Computed properties of Zn7CdS4Se3Te (Pm)

This crystal was built from Cd8S4Se3Te (Pm; itself made from CdS by substitution) by replacing 87.5% of the Cd by Zn in an ordered pattern.

Method
The geometry is from PBE (420 eV cutoff) under symmetry constraints. Values from the machine-learned potential PET-OMAD-S follow a separate relaxation.

Computing times, on virtual CPUs of a shared Intel Xeon (Granite Rapids) server
Method | k-points | One run
PBE | 4×6×2 | 3 min on 2 CPUs
PET-OMAD-S | n/a | under 1 s on 1 CPU
One run is the wall time to compute the 16-atom cell from scratch, at fixed geometry with those k-points, plus any analysis of its bands, orbitals and charges, which differs between methods.

Spin-orbit coupling is left out of the properties listed below, though the crystal holds Te. The formation energy's elemental references include the S8 molecule.

Structure
The crystal is monoclinic (Pm). Its primitive cell in POSCAR format:
Zn7CdS4Se3Te
1.0
-1.2141 0 -6.8816
0 4.0366 0
13.3883 0 -0.0145
S Se Zn Cd Te
4 3 7 1 1
Direct
0.1837 0 0.5606
0.9367 0.5 0.3192
0.9514 0 0.8101
0.6844 0.5 0.5505
0.423 0.5 0.8105
0.694 0 0.0652
0.4412 0 0.3186
0.9875 0 0.9867
0.4991 0 0.5053
0.2425 0.5 0.2653
0.512 0.5 0.9989
0.2401 0 0.7424
0.0005 0.5 0.5005
0.7636 0 0.2571
0.7533 0.5 0.7423
0.187 0.5 0.0667

Properties
Method | Band gap (eV) | Formation energy (eV/atom) | Volume per atom (Å³) | Bulk modulus (GPa)
PBE | 0.59 | −0.681 | 23.25 | n/a
PET-OMAD-S | n/a | −0.660 | 22.10 | 64

In PBE the gap is direct; the valence edge is mainly Te p; the conduction edge is mainly Zn s.

Stability
At 0 K, PET-OMAD-S finds no imaginary vibration in a supercell of 64 atoms. Its PBE energy of mixing from Cd8S4Se3Te and Zn8S4Se3Te in the Pm structure is +11 meV/atom.